Relaxed structures: Ta4Mo3Ir

One point defect at a time was put into Ta4Mo3Ir: Mo vacancy (8-fold site); Ir vacancy. The perfect cell has 32 atoms. Its lattice was held, and the atoms relaxed.

A neutral Mo vacancy (8-fold site) in Ta4Mo3Ir (Pmmm), 32-atom cell, relaxed in r2SCAN:
{"group": "Fmmm", "cell": {"a": 9.054, "b": 12.903, "c": 18.058}, "sites": [["Ir", "8c", 0, 0.25, 0.25], ["Ir", "8i", 0, 0, 0.2502], ["Mo", "4b", 0, 0, 0.5], ["Mo", "8h", 0, 0.2487, 0], ["Mo", "16j", 0.25, 0.25, 0.1272], ["Mo", "16n", 0.2484, 0, 0.127], ["Ta", "16k", 0.25, 0.1254, 0.25], ["Ta", "16m", 0, 0.1236, 0.122], ["Ta", "16m", 0, 0.1251, 0.3768], ["Ta", "16o", 0.2451, 0.1231, 0]]}

A neutral Mo vacancy (8-fold site) in Ta4Mo3Ir (Pmmm), 32-atom cell, relaxed in PBEsol:
{"group": "Fmmm", "cell": {"a": 8.996, "b": 12.837, "c": 17.942}, "sites": [["Ir", "8c", 0, 0.25, 0.25], ["Ir", "8i", 0, 0, 0.2501], ["Mo", "4b", 0, 0, 0.5], ["Mo", "8h", 0, 0.2489, 0], ["Mo", "16j", 0.25, 0.25, 0.1271], ["Mo", "16n", 0.2485, 0, 0.1269], ["Ta", "16k", 0.25, 0.1253, 0.25], ["Ta", "16m", 0, 0.1236, 0.1222], ["Ta", "16m", 0, 0.125, 0.3767], ["Ta", "16o", 0.2453, 0.1232, 0]]}

A neutral Ir vacancy in Ta4Mo3Ir (Pmmm), 32-atom cell, relaxed in r2SCAN:
{"group": "Fmmm", "cell": {"a": 9.054, "b": 12.903, "c": 18.058}, "sites": [["Ir", "4b", 0, 0, 0.5], ["Ir", "8h", 0, 0.2472, 0.5], ["Mo", "8c", 0, 0.25, 0.25], ["Mo", "8i", 0, 0, 0.2496], ["Mo", "16j", 0.25, 0.25, 0.1218], ["Mo", "16n", 0.2499, 0, 0.3775], ["Ta", "16k", 0.25, 0.1256, 0.25], ["Ta", "16m", 0, 0.1229, 0.1231], ["Ta", "16m", 0, 0.1253, 0.3742], ["Ta", "16o", 0.2435, 0.1226, 0]]}

A neutral Ir vacancy in Ta4Mo3Ir (Pmmm), 32-atom cell, relaxed in PBEsol:
{"group": "Fmmm", "cell": {"a": 8.996, "b": 12.837, "c": 17.942}, "sites": [["Ir", "4b", 0, 0, 0.5], ["Ir", "8h", 0, 0.2463, 0.5], ["Mo", "8c", 0, 0.25, 0.25], ["Mo", "8i", 0, 0, 0.2494], ["Mo", "16j", 0.25, 0.25, 0.1218], ["Mo", "16n", 0.2496, 0, 0.3772], ["Ta", "16k", 0.25, 0.1256, 0.25], ["Ta", "16m", 0, 0.123, 0.1231], ["Ta", "16m", 0, 0.1251, 0.3741], ["Ta", "16o", 0.2433, 0.1225, 0]]}
